Relaxed structures: Cd5Zn2Te7

In Cd5Zn2Te7, every Zn atom was replaced by Mg or Hg. Each began in the structure of Cd5Zn2Te7, and the atoms and the lattice relaxed within its symmetry.

Cd5Zn2Te7 (R3m), relaxed in PBEsol (Quantum ESPRESSO):
{"group": "R3m", "cell": {"a": 4.505, "c": 77.611}, "sites": [["Cd", "3a", 0, 0, 0.0013], ["Cd", "3a", 0, 0, 0.1434], ["Cd", "3a", 0, 0, 0.2855], ["Cd", "3a", 0, 0, 0.4275], ["Cd", "3a", 0, 0, 0.5696], ["Te", "3a", 0, 0, 0.1073], ["Te", "3a", 0, 0, 0.2494], ["Te", "3a", 0, 0, 0.3913], ["Te", "3a", 0, 0, 0.5334], ["Te", "3a", 0, 0, 0.681], ["Te", "3a", 0, 0, 0.8231], ["Te", "3a", 0, 0, 0.9652], ["Zn", "3a", 0, 0, 0.7149], ["Zn", "3a", 0, 0, 0.857]]}

Cd5Mg2Te7 (R3m), relaxed in PBEsol (Quantum ESPRESSO):
{"group": "R3m", "cell": {"a": 4.59, "c": 78.446}, "sites": [["Cd", "3a", 0, 0, 0.4289], ["Cd", "3a", 0, 0, 0.5716], ["Cd", "3a", 0, 0, 0.7143], ["Cd", "3a", 0, 0, 0.857], ["Cd", "3a", 0, 0, 0.9998], ["Mg", "3a", 0, 0, 0.1427], ["Mg", "3a", 0, 0, 0.2854], ["Te", "3a", 0, 0, 0.0356], ["Te", "3a", 0, 0, 0.1783], ["Te", "3a", 0, 0, 0.321], ["Te", "3a", 0, 0, 0.4649], ["Te", "3a", 0, 0, 0.6076], ["Te", "3a", 0, 0, 0.7502], ["Te", "3a", 0, 0, 0.8929]]}
